Relaxed structures: Hf3FePt12

One point defect at a time was put into Hf3FePt12: Hf vacancy (site 1 of 2); Pt-on-Hf antisite (site 1 of 2); Pt vacancy (site 5 of 5). The perfect cell has 32 atoms. Its lattice was held, and the atoms relaxed.

Hf3FePt12 (P4/mmm), spin-polarized, relaxed in r2SCAN:
{"group": "P4/mmm", "cell": {"a": 3.984, "c": 15.874}, "sites": [["Fe", "1b", 0, 0, 0.5], ["Hf", "1a", 0, 0, 0], ["Hf", "2g", 0, 0, 0.2559], ["Pt", "1c", 0.5, 0.5, 0], ["Pt", "1d", 0.5, 0.5, 0.5], ["Pt", "2h", 0.5, 0.5, 0.2526], ["Pt", "4i", 0, 0.5, 0.1265], ["Pt", "4i", 0, 0.5, 0.3796]]}

Hf3FePt12 (P4/mmm), spin-polarized, relaxed in PBEsol:
{"group": "P4/mmm", "cell": {"a": 3.961, "c": 15.784}, "sites": [["Fe", "1b", 0, 0, 0.5], ["Hf", "1a", 0, 0, 0], ["Hf", "2g", 0, 0, 0.256], ["Pt", "1c", 0.5, 0.5, 0], ["Pt", "1d", 0.5, 0.5, 0.5], ["Pt", "2h", 0.5, 0.5, 0.2529], ["Pt", "4i", 0, 0.5, 0.1266], ["Pt", "4i", 0, 0.5, 0.38]]}

A neutral Hf vacancy (site 1 of 2) in Hf3FePt12 (P4/mmm), 32-atom cell, spin-polarized, relaxed in r2SCAN:
{"group": "I4/mmm", "cell": {"a": 5.634, "c": 31.749}, "sites": [["Fe", "4e", 0, 0, 0.2495], ["Hf", "2b", 0, 0, 0.5], ["Hf", "4e", 0, 0, 0.1261], ["Hf", "4e", 0, 0, 0.3775], ["Pt", "4c", 0, 0.5, 0], ["Pt", "4d", 0, 0.5, 0.25], ["Pt", "8g", 0, 0.5, 0.1257], ["Pt", "16m", 0.2471, 0.2471, 0.0617], ["Pt", "16m", 0.2493, 0.2493, 0.3108]]}

A neutral Hf vacancy (site 1 of 2) in Hf3FePt12 (P4/mmm), 32-atom cell, spin-polarized, relaxed in PBEsol:
{"group": "I4/mmm", "cell": {"a": 5.602, "c": 31.568}, "sites": [["Fe", "4e", 0, 0, 0.2496], ["Hf", "2b", 0, 0, 0.5], ["Hf", "4e", 0, 0, 0.126], ["Hf", "4e", 0, 0, 0.3772], ["Pt", "4c", 0, 0.5, 0], ["Pt", "4d", 0, 0.5, 0.25], ["Pt", "8g", 0, 0.5, 0.1257], ["Pt", "16m", 0.247, 0.247, 0.0617], ["Pt", "16m", 0.2493, 0.2493, 0.3106]]}

A neutral Pt-on-Hf antisite (site 1 of 2) in Hf3FePt12 (P4/mmm), 32-atom cell, spin-polarized, relaxed in r2SCAN:
{"group": "I4/mmm", "cell": {"a": 5.634, "c": 31.749}, "sites": [["Fe", "4e", 0, 0, 0.2499], ["Hf", "2b", 0, 0, 0.5], ["Hf", "4e", 0, 0, 0.1275], ["Hf", "4e", 0, 0, 0.3747], ["Pt", "2a", 0, 0, 0], ["Pt", "4c", 0, 0.5, 0], ["Pt", "4d", 0, 0.5, 0.25], ["Pt", "8g", 0, 0.5, 0.1268], ["Pt", "16m", 0.2497, 0.2497, 0.4362], ["Pt", "16m", 0.2499, 0.2499, 0.1901]]}

A neutral Pt-on-Hf antisite (site 1 of 2) in Hf3FePt12 (P4/mmm), 32-atom cell, spin-polarized, relaxed in PBEsol:
{"group": "I4/mmm", "cell": {"a": 5.602, "c": 31.568}, "sites": [["Fe", "4e", 0, 0, 0.2499], ["Hf", "2b", 0, 0, 0.5], ["Hf", "4e", 0, 0, 0.1275], ["Hf", "4e", 0, 0, 0.3745], ["Pt", "2a", 0, 0, 0], ["Pt", "4c", 0, 0.5, 0], ["Pt", "4d", 0, 0.5, 0.25], ["Pt", "8g", 0, 0.5, 0.1268], ["Pt", "16m", 0.2498, 0.2498, 0.4363], ["Pt", "16m", 0.2499, 0.2499, 0.1902]]}

A neutral Pt vacancy (site 5 of 5) in Hf3FePt12 (P4/mmm), 32-atom cell, spin-polarized, relaxed in r2SCAN:
31
Lattice="-3.9839 3.9839 0 -3.9839 -3.9839 0 3.9839 0 15.8745" pbc="T T T"
Pt -5.967 -1.992 0.014
Pt -2.001 -1.992 0.014
Hf -3.984 0.006 0.014
Hf -3.984 3.978 0.014
Pt -3.984 -1.992 2.048
Pt -5.976 0 2.046
Pt -1.992 0 2.046
Pt -3.984 1.992 2.028
Pt -2 -1.992 4.043
Pt -1.984 1.992 4.043
Hf -3.984 -0.052 4.122
Hf 0 0.052 4.122
Pt -5.976 0 6.021
Pt -1.992 0 6.021
Pt -3.984 1.992 6.056
Pt -2.06 -1.992 7.886
Fe -3.984 -0.101 7.881
Fe 0 0.101 7.881
Pt -1.923 1.992 7.886
Pt 0 -1.992 9.819
Pt -1.992 0 9.809
Pt 1.992 0 9.809
Pt 0 1.992 9.834
Hf -3.984 0.014 11.791
Hf 0 -0.014 11.791
Pt -2.002 -1.992 11.851
Pt -1.982 1.992 11.851
Pt 0 -1.992 13.863
Pt -1.992 0 13.868
Pt 1.992 0 13.868
Pt 0 1.992 13.871

A neutral Pt vacancy (site 5 of 5) in Hf3FePt12 (P4/mmm), 32-atom cell, spin-polarized, relaxed in PBEsol:
31
Lattice="-3.9614 3.9614 0 -3.9614 -3.9614 0 3.9614 0 15.7839" pbc="T T T"
Pt -5.934 -1.981 0.015
Pt -1.989 -1.981 0.015
Hf -3.961 0.006 0.016
Hf -3.961 3.956 0.016
Pt -3.961 -1.981 2.039
Pt -5.942 0 2.037
Pt -1.981 0 2.037
Pt -3.961 1.981 2.02
Pt -1.978 -1.981 4.024
Pt -1.983 1.981 4.024
Hf -3.961 -0.058 4.105
Hf 0 0.058 4.105
Pt -5.942 0 5.997
Pt -1.981 0 5.997
Pt -3.961 1.981 6.027
Pt -2.051 -1.981 7.838
Fe -3.961 -0.087 7.835
Fe 0 0.087 7.835
Pt -1.91 1.981 7.838
Pt 0 -1.981 9.746
Pt -1.981 0 9.747
Pt 1.981 0 9.747
Pt 0 1.981 9.773
Hf -3.961 0.012 11.722
Hf 0 -0.012 11.722
Pt -1.986 -1.981 11.777
Pt -1.975 1.981 11.777
Pt 0 -1.981 13.784
Pt -1.981 0 13.787
Pt 1.981 0 13.787
Pt 0 1.981 13.788
